Relaxed structures: SnGeTe2

In SnGeTe2, one Sn atom in 9 was replaced by Al or In. All runs used one cell of 36 atoms, in which the atoms and the lattice relaxed.

SnGeTe2 (Cm), relaxed in r2SCAN (VASP) (doubtful: the cells may differ in a second way, such as a distortion that only some of them made, so their differences needn't come from the stated change):
{"group": "Cm", "cell": {"a": 7.478, "b": 4.338, "c": 8.035, "beta": 109.55}, "sites": [["Ge", "2a", 0.4827, 0.5, 0.9699], ["Sn", "2a", 0.4793, 0, 0.4704], ["Te", "2a", 0.2305, 0.5, 0.2527], ["Te", "2a", 0.2446, 0, 0.7861]]}

SnGeTe2 (Cm), relaxed in PBEsol (GPAW) (doubtful: the cells may differ in a second way, such as a distortion that only some of them made, so their differences needn't come from the stated change):
{"group": "Cm", "cell": {"a": 7.427, "b": 4.293, "c": 7.678, "beta": 110.28}, "sites": [["Ge", "2a", 0.4895, 0.5, 0.9803], ["Sn", "2a", 0.4858, 0, 0.4804], ["Te", "2a", 0.2234, 0.5, 0.2409], ["Te", "2a", 0.2383, 0, 0.7775]]}

SnGeTe2 (Cm), relaxed in optB88-vdW (CP2K) (doubtful: the cells may differ in a second way, such as a distortion that only some of them made, so their differences needn't come from the stated change):
{"group": "Cm", "cell": {"a": 7.59, "b": 4.403, "c": 8.308, "beta": 109.33}, "sites": [["Ge", "2a", 0.4819, 0.5, 0.9674], ["Sn", "2a", 0.4783, 0, 0.4678], ["Te", "2a", 0.2321, 0.5, 0.2574], ["Te", "2a", 0.2448, 0, 0.7864]]}

Al substituting for Sn in SnGeTe2 (Cm), 1 in 9, relaxed in r2SCAN (VASP) (doubtful: the cells may differ in a second way, such as a distortion that only some of them made, so their differences needn't come from the stated change):
36
Lattice="-1.5475 6.4513 -7.0858 -1.5475 -6.4513 -7.0858 -10.3178 0 7.2348" pbc="T T T"
Sn -4.254 -2.129 -10.592
Sn -4.254 2.129 -10.592
Sn -8.249 0 -10.547
Te -3.089 0 -8.803
Ge -5.323 0 -7.066
Ge -5.372 -4.294 -7.03
Ge -9.383 -2.143 -6.999
Ge -9.383 2.143 -6.999
Ge -5.372 4.294 -7.03
Ge -13.263 0 -6.923
Te -4.425 -2.153 -5.431
Te -4.425 2.153 -5.431
Te -8.496 0 -5.343
Sn -6.716 -2.161 -3.457
Al -10.64 0 -3.511
Sn -2.736 0 -3.501
Sn -6.716 2.161 -3.457
Te -9.668 -2.018 -1.75
Te -9.668 2.018 -1.75
Te -5.622 -4.317 -1.653
Te -1.648 -2.164 -1.709
Te -5.626 0 -1.68
Te -1.648 2.164 -1.709
Te -5.622 4.317 -1.653
Ge -7.819 0 0.066
Ge -11.705 -2.176 0.157
Ge -11.705 2.176 0.157
Te -2.88 0 1.649
Te -6.856 -2.158 1.666
Te -10.801 0 1.729
Te -6.856 2.158 1.666
Te -10.689 -4.414 1.826
Te -10.689 4.414 1.826
Sn -9.115 -2.156 3.646
Sn -9.115 2.156 3.646
Te -8.015 0 5.451

Al substituting for Sn in SnGeTe2 (Cm), 1 in 9, relaxed in PBEsol (GPAW) (doubtful: the cells may differ in a second way, such as a distortion that only some of them made, so their differences needn't come from the stated change):
36
Lattice="-1.3566 6.3909 -7.022 -1.3566 -6.3909 -7.022 -9.855 0 7.3465" pbc="T T T"
Te -2.727 0 -8.655
Te -2.813 -4.251 -8.622
Te -2.813 4.251 -8.622
Ge -5.041 0 -7.004
Te -4.027 -2.13 -5.313
Te -4.027 2.13 -5.313
Te -7.866 0 -5.172
Sn -2.562 -4.279 -3.491
Sn -2.57 0 -3.5
Sn -2.562 4.279 -3.491
Sn -6.332 -2.124 -3.411
Sn -6.332 2.124 -3.411
Al -10.02 0 -3.336
Te -5.217 -4.263 -1.501
Te -9.012 -2.025 -1.495
Te -5.207 0 -1.515
Te -9.012 2.025 -1.495
Te -5.217 4.263 -1.501
Ge -7.513 -4.235 0.139
Ge -3.727 -2.138 0.056
Ge -7.486 0 0.126
Ge -3.727 2.138 0.056
Ge -7.513 4.235 0.139
Ge -11.161 -2.178 0.303
Ge -11.161 2.178 0.303
Te -2.675 0 1.71
Te -6.42 -2.137 1.79
Te -6.42 2.137 1.79
Te -10.148 0 1.916
Te -10.07 -4.372 2.007
Te -10.07 4.372 2.007
Sn -4.964 0 3.624
Sn -8.695 -2.13 3.716
Sn -8.695 2.13 3.716
Te -7.588 0 5.617
Ge -9.841 0 7.295

Al substituting for Sn in SnGeTe2 (Cm), 1 in 9, relaxed in optB88-vdW (CP2K) (doubtful: the cells may differ in a second way, such as a distortion that only some of them made, so their differences needn't come from the stated change):
36
Lattice="-1.6743 6.5467 -7.1947 -1.6743 -6.5467 -7.1947 -10.6698 0 7.2381" pbc="T T T"
Sn -4.493 -2.164 -10.759
Sn -4.493 2.164 -10.759
Sn -8.649 0 -10.745
Te -3.338 0 -8.972
Ge -5.64 -4.363 -7.155
Ge -9.817 -2.188 -7.166
Ge -5.603 0 -7.183
Ge -9.817 2.188 -7.166
Ge -5.64 4.363 -7.155
Ge -13.846 0 -7.118
Te -4.667 -2.187 -5.55
Te -4.667 2.187 -5.55
Te -8.908 0 -5.493
Sn -6.988 -2.196 -3.554
Al -11.028 0 -3.619
Sn -2.849 0 -3.56
Sn -6.988 2.196 -3.554
Te -10.096 -2.051 -1.89
Te -10.096 2.051 -1.89
Te -1.756 -2.193 -1.772
Te -5.896 0 -1.781
Te -1.756 2.193 -1.772
Te -5.893 -4.38 -1.748
Te -5.893 4.38 -1.748
Ge -8.12 0 0.01
Ge -12.166 -2.217 0.073
Ge -12.166 2.217 0.073
Te -7.135 -2.186 1.618
Te -11.239 0 1.647
Te -2.994 0 1.644
Te -7.135 2.186 1.618
Te -11.127 -4.47 1.741
Te -11.127 4.47 1.741
Sn -9.426 -2.179 3.623
Sn -9.426 2.179 3.623
Te -8.315 0 5.423

In substituting for Sn in SnGeTe2 (Cm), 1 in 9, relaxed in r2SCAN (VASP) (doubtful: the cells may differ in a second way, such as a distortion that only some of them made, so their differences needn't come from the stated change):
36
Lattice="-1.5503 6.4577 -7.1315 -1.5503 -6.4577 -7.1315 -10.3187 0 7.2781" pbc="T T T"
Sn -4.288 -2.142 -10.674
Sn -4.288 2.142 -10.674
Sn -8.254 0 -10.62
Te -3.193 0 -8.88
Ge -5.383 -4.297 -7.082
Ge -9.358 -2.155 -7.051
Ge -5.413 0 -7.092
Ge -9.358 2.155 -7.051
Ge -5.383 4.297 -7.082
Ge -13.294 0 -7.005
Te -4.446 -2.152 -5.484
Te -8.354 0 -5.462
Te -4.446 2.152 -5.484
Sn -6.723 -2.143 -3.503
In -10.674 0 -3.471
Sn -2.745 0 -3.528
Sn -6.723 2.143 -3.503
Sn -10.648 -4.297 -3.44
Sn -10.648 4.297 -3.44
Te -5.621 -4.303 -1.693
Te -1.66 -2.16 -1.735
Te -5.629 0 -1.692
Te -1.66 2.16 -1.735
Te -5.621 4.303 -1.693
Te -9.566 -2.162 -1.622
Te -9.566 2.162 -1.622
Ge -7.804 0 0.079
Ge -11.709 -2.173 0.163
Ge -11.709 2.173 0.163
Te -6.843 -2.158 1.692
Te -2.889 0 1.652
Te -6.843 2.158 1.692
Te -10.757 -4.35 1.763
Te -10.791 0 1.757
Te -10.757 4.35 1.763
Te -8.013 0 5.48

In substituting for Sn in SnGeTe2 (Cm), 1 in 9, relaxed in PBEsol (GPAW) (doubtful: the cells may differ in a second way, such as a distortion that only some of them made, so their differences needn't come from the stated change):
36
Lattice="-1.3561 6.4323 -7.0404 -1.3561 -6.4323 -7.0404 -9.8445 0 7.3631" pbc="T T T"
Te -2.821 0 -8.687
Ge -5.129 0 -6.974
Te -4.024 -2.153 -5.349
Te -7.726 0 -5.255
Te -4.024 2.153 -5.349
Sn -2.571 -4.29 -3.499
Sn -2.58 0 -3.521
Sn -2.571 4.29 -3.499
Sn -6.328 -2.131 -3.417
Sn -6.328 2.131 -3.417
In -10.055 0 -3.278
Te -1.461 -2.138 -1.636
Te -1.461 2.138 -1.636
Te -5.2 -4.282 -1.526
Te -5.192 0 -1.529
Te -5.2 4.282 -1.526
Te -8.919 -2.162 -1.41
Te -8.919 2.162 -1.41
Ge -3.725 -2.14 0.063
Ge -7.467 0 0.148
Ge -3.725 2.14 0.063
Ge -7.49 -4.262 0.172
Ge -7.49 4.262 0.172
Ge -11.183 -2.171 0.29
Ge -11.183 2.171 0.29
Te -2.664 0 1.693
Te -6.393 -2.14 1.8
Te -6.393 2.14 1.8
Te -10.117 -4.298 1.911
Te -10.133 0 1.906
Te -10.117 4.298 1.911
Sn -4.95 0 3.65
Sn -8.682 -2.133 3.744
Sn -8.682 2.133 3.744
Te -7.563 0 5.623
Ge -9.832 0 7.321

In substituting for Sn in SnGeTe2 (Cm), 1 in 9, relaxed in optB88-vdW (CP2K) (doubtful: the cells may differ in a second way, such as a distortion that only some of them made, so their differences needn't come from the stated change):
36
Lattice="-1.6666 6.5514 -7.2457 -1.6666 -6.5514 -7.2457 -10.6654 0 7.3017" pbc="T T T"
Sn -4.504 -2.173 -10.846
Sn -8.631 0 -10.832
Sn -4.504 2.173 -10.846
Te -3.392 0 -9.05
Ge -5.635 -4.363 -7.214
Ge -9.764 -2.186 -7.22
Ge -13.847 0 -7.186
Ge -5.652 0 -7.221
Ge -9.764 2.186 -7.22
Ge -5.635 4.363 -7.214
Te -4.679 -2.185 -5.599
Te -8.761 0 -5.61
Te -4.679 2.185 -5.599
Sn -11.062 -4.361 -3.554
Sn -6.983 -2.178 -3.589
In -11.107 0 -3.613
Sn -2.848 0 -3.588
Sn -6.983 2.178 -3.589
Sn -11.062 4.361 -3.554
Te -5.881 -4.368 -1.787
Te -9.994 -2.177 -1.754
Te -1.764 -2.193 -1.795
Te -5.888 0 -1.783
Te -9.994 2.177 -1.754
Te -1.764 2.193 -1.795
Te -5.881 4.368 -1.787
Ge -8.091 0 0.038
Ge -12.152 -2.205 0.087
Ge -12.152 2.205 0.087
Te -3.006 0 1.649
Te -11.176 -4.423 1.715
Te -7.117 -2.19 1.66
Te -11.221 0 1.692
Te -7.117 2.19 1.66
Te -11.176 4.423 1.715
Te -8.307 0 5.481
